Crystal record: Sm2Ni9Zn3 (C222)

The starting structure is that of Ca2Au9Zn3 (C222), with Ca replaced by Sm, and Au replaced by Ni.

VASP relaxed the atoms and the lattice in PBE, with PBE PAW potentials (Ni_pv, Zn, Sm_3), a 520 eV cutoff, Gaussian smearing of 0.1 eV and 6×6×3 k-points along the computed cell's own vectors. The spins are collinear and spin–orbit coupling is left out, so no moment has an orbital part. An atom's moment is the part within a sphere round it, so the atoms' moments needn't add up to the cell's.

Computing times, on virtual CPUs of a shared server
Method | k-points | Work | Runs | Total CPU time
PBE (VASP) | 6×6×3 | 1 cell of 14 atoms, relaxed | 6 | 14 h
A total includes any relaxation, mostly from another method's geometry, and further runs for band edges, spin states, other properties or references, whose cells and meshes can differ.

The 4f electrons of Sm are frozen in the core, as in Sm³⁺, so no computed moment includes theirs. By Hund's rules the free ion has 0.71 μB, from spin and orbit together, and a crystal's field can lower that. The PBE formation energy is against the pure elements, each relaxed by the same method, and has no fitted corrections. In a test on known compounds, such values lay typically 0.05 eV per atom from measured enthalpies, and over 0.18 in one case of ten. It doesn't show whether the crystal is stable against other compounds.

The crystal is orthorhombic, C222 (No. 21), with a = 4.936 Å, b = 8.862 Å, c = 8.847 Å. These and the sites are of the conventional cell, and the computed one has 14 atoms.

Element | Site | Position | Spin moment in PBE, without the 4f electrons of Sm (μB)
Ni | 4k | 1/4, 1/4, 0.0553 | 0.00
Ni | 4k | 1/4, 1/4, 0.4403 | 0.00
Ni | 8l | 0.2590, 0.0579, 0.2468 | 0.00
Ni | 2b | 0, 1/2, 0 | 0.00
Zn | 2d | 0, 0, 1/2 | 0.00
Zn | 2a | 0, 0, 0 | 0.00
Zn | 2c | 0, 1/2, 1/2 | 0.00
Sm | 4k | 1/4, 3/4, 0.2491 | 0.00

Net spin moment of the 14-atom cell, without the 4f electrons of Sm: PBE gives 0.00 μB
Formation energy: PBE gives −0.247 eV/atom
Volume: PBE gives 13.82 Å³ per atom

In PBE the state given has no atom with a moment of 0.1 μB or more, and no gap or one of under 0.1 eV. Its spins started with sizes of 1.5 μB on Ni. The crystal was first relaxed from a start with parallel spins, and two other patterns of signs were then tried at that geometry. Both ended with much the same moments as the first. An order that wasn't tried may lie lower. The relaxation kept the symmetry of the atoms and their starting spins. Any distortions of under 0.02 Å were then averaged out.